Relaxed structures: Co2NiAl4

In Co2NiAl4, every Ni atom was replaced by Ti or Pt. Each began in the structure of Co2NiAl4, and the atoms and the lattice relaxed within its symmetry.

Co2NiAl4 (Cm), spin-polarized, relaxed in PBEsol (VASP):
{"group": "Cm", "cell": {"a": 9.029, "b": 2.986, "c": 6.328, "beta": 95.31}, "sites": [["Al", "2a", 0.0651, 0.5, 0.7003], ["Al", "2a", 0.1982, 0.5, 0.154], ["Al", "2a", 0.3008, 0, 0.8467], ["Al", "2a", 0.4351, 0, 0.2989], ["Co", "2a", 0.1413, 0, 0.4274], ["Co", "2a", 0.4996, 0.5, 0.9994], ["Ni", "2a", 0.3599, 0.5, 0.5732]]}

Co2TiAl4 (Cm), relaxed in PBEsol (VASP):
{"group": "Cm", "cell": {"a": 9.188, "b": 2.845, "c": 7.108, "beta": 92.87}, "sites": [["Al", "2a", 0.0761, 0.5, 0.7191], ["Al", "2a", 0.1982, 0.5, 0.1604], ["Al", "2a", 0.31, 0, 0.8769], ["Al", "2a", 0.4358, 0, 0.261], ["Co", "2a", 0.0143, 0, 0.0003], ["Co", "2a", 0.1248, 0, 0.4248], ["Ti", "2a", 0.3408, 0.5, 0.5575]]}

Co2PtAl4 (Cm), spin-polarized, relaxed in PBEsol (VASP):
{"group": "Cm", "cell": {"a": 8.926, "b": 3.108, "c": 6.549, "beta": 93.44}, "sites": [["Al", "2a", 0.0774, 0.5, 0.6974], ["Al", "2a", 0.1932, 0.5, 0.1491], ["Al", "2a", 0.3055, 0, 0.8751], ["Al", "2a", 0.4283, 0, 0.2916], ["Co", "2a", 0.005, 0, 0.9962], ["Co", "2a", 0.1332, 0, 0.4021], ["Pt", "2a", 0.3575, 0.5, 0.5885]]}

Co2PtAl4 (Cm), held on the lattice of Co2NiAl4, spin-polarized, relaxed in r2SCAN (VASP):
{"group": "Cm", "cell": {"a": 8.963, "b": 3.022, "c": 6.334, "beta": 95.12}, "sites": [["Al", "2a", 0.074, 0.5, 0.702], ["Al", "2a", 0.1976, 0.5, 0.1546], ["Al", "2a", 0.3019, 0, 0.8722], ["Al", "2a", 0.4336, 0, 0.2853], ["Co", "2a", 0.0063, 0, 0.9947], ["Co", "2a", 0.1316, 0, 0.4115], ["Pt", "2a", 0.3549, 0.5, 0.5798]]}

Co2PtAl4 (Cm), held on the lattice of Co2NiAl4, spin-polarized, relaxed in PBEsol (VASP):
{"group": "Cm", "cell": {"a": 9.029, "b": 2.986, "c": 6.328, "beta": 95.31}, "sites": [["Al", "2a", 0.0763, 0.5, 0.7019], ["Al", "2a", 0.1945, 0.5, 0.1553], ["Al", "2a", 0.3046, 0, 0.874], ["Al", "2a", 0.4329, 0, 0.2839], ["Co", "2a", 0.0065, 0, 0.9942], ["Co", "2a", 0.1288, 0, 0.4104], ["Pt", "2a", 0.3564, 0.5, 0.5803]]}
